Relaxed structures: Bi2Sb2SeSTe4

In a sheet of Bi2Sb2SeSTe4, one Sb atom in 4 (site 2 of 2) was replaced by Sn or Pb. All runs used one cell of 20 atoms, in which the atoms and the in-plane lattice relaxed.

A sheet of Bi2Sb2SeSTe4, relaxed in PBE (VASP):
20
Lattice="0 -8.5398 0 7.3936 4.2699 0 0 0 20.3473" pbc="T T F"
Te 1.235 -6.405 6.48
Te 4.93 -4.27 6.478
Te 1.235 -2.135 6.48
Te 4.93 0 6.478
Sb 2.47 -4.27 8.199
Sb 6.158 -2.135 8.22
Sb 2.47 0 8.199
Sb 6.158 2.135 8.22
Te 0.003 -4.27 10.211
Te 3.696 -2.135 10.237
Te 0.003 0 10.211
Te 3.696 2.135 10.237
Bi 1.202 -6.405 12.384
Bi 4.954 -4.27 12.354
Bi 1.202 -2.135 12.384
Bi 4.954 0 12.354
S 6.165 -2.135 13.679
S 6.165 2.135 13.679
Se 2.459 -4.27 13.873
Se 2.459 0 13.873

A sheet of Bi2Sb2SeSTe4, relaxed in LAK (VASP):
20
Lattice="0 -8.6271 0 7.6669 4.3136 0 0 0 20.3473" pbc="T T F"
Te 1.273 -6.47 6.234
Te 1.273 -2.157 6.234
Te 5.084 -4.314 6.476
Te 5.084 0 6.476
Sb 2.525 -4.314 7.781
Sb 2.525 0 7.781
Sb 6.236 -2.157 8.412
Sb 6.236 2.157 8.412
Te 7.624 -4.314 10.261
Te 3.912 -2.157 10.252
Te 7.624 0 10.261
Te 3.912 2.157 10.252
Bi 5.288 -4.314 12.279
Bi 5.288 0 12.279
Bi 1.253 -6.47 12.679
Bi 1.253 -2.157 12.679
S 6.49 -2.157 13.715
S 6.49 2.157 13.715
Se 2.483 -4.314 14.027
Se 2.483 0 14.027

Sn substituting for Sb (site 2 of 2) in a sheet of Bi2Sb2SeSTe4, 1 in 4, spin-polarized, relaxed in PBE (VASP):
20
Lattice="0 -8.5356 0 7.3904 4.2678 0 0 0 20.3473" pbc="T T F"
Te 1.235 -6.402 6.467
Te 4.917 -4.245 6.484
Te 1.259 -2.134 6.488
Te 4.917 -0.023 6.484
Sb 2.474 -4.26 8.184
Sb 6.146 -2.134 8.204
Sb 2.474 -0.008 8.184
Sn 6.155 2.134 8.232
Te 3.692 -6.402 10.23
Te 0.002 -4.269 10.201
Te 3.694 -2.134 10.236
Te 0.002 0.001 10.201
Bi 1.202 -6.402 12.416
Bi 4.953 -4.269 12.354
Bi 1.199 -2.134 12.382
Bi 4.953 0.001 12.354
S 6.151 -2.134 13.684
S 6.163 2.134 13.688
Se 2.462 -4.256 13.879
Se 2.462 -0.011 13.879

Pb substituting for Sb (site 2 of 2) in a sheet of Bi2Sb2SeSTe4, 1 in 4, spin-polarized, relaxed in PBE (VASP):
20
Lattice="0 -8.558 0 7.414 4.279 0 0 0 20.3473" pbc="T T F"
Te 4.877 -4.161 6.436
Te 1.366 -2.14 6.443
Te 4.877 -0.118 6.436
Te 1.239 -6.419 6.482
Pb 6.17 2.14 8.15
Sb 2.488 -4.263 8.191
Sb 6.157 -2.14 8.212
Sb 2.488 -0.016 8.191
Te 0.018 -8.527 10.234
Te 0.018 -4.31 10.234
Te 3.707 -2.14 10.232
Te 3.665 -6.419 10.266
Bi 1.208 -6.419 12.412
Bi 4.973 -4.279 12.373
Bi 1.206 -2.14 12.401
Bi 4.973 0 12.373
S 6.157 -2.14 13.693
S 6.186 2.14 13.697
Se 2.477 -4.258 13.887
Se 2.477 -0.021 13.887

Pb substituting for Sb (site 2 of 2) in a sheet of Bi2Sb2SeSTe4, 1 in 4, spin-polarized, relaxed in LAK (VASP):
20
Lattice="0 -8.6311 0 7.6601 4.3156 0 0 0 20.3473" pbc="T T F"
Te 1.284 -6.473 6.289
Te 1.311 -2.158 6.269
Te 5.058 -4.194 6.379
Te 5.058 -0.122 6.379
Sb 2.591 -4.314 7.814
Sb 2.591 -0.002 7.814
Pb 6.281 2.158 8.259
Sb 6.261 -2.158 8.437
Te 3.889 -2.158 10.209
Te 3.795 -6.473 10.34
Te 7.607 -4.255 10.263
Te 7.607 -0.06 10.263
Bi 5.256 -4.33 12.287
Bi 5.256 0.014 12.287
Bi 1.262 -6.473 12.676
Bi 1.276 -2.158 12.732
S 6.445 -2.158 13.703
S 6.462 2.158 13.713
Se 2.485 -4.286 14.059
Se 2.485 -0.029 14.059
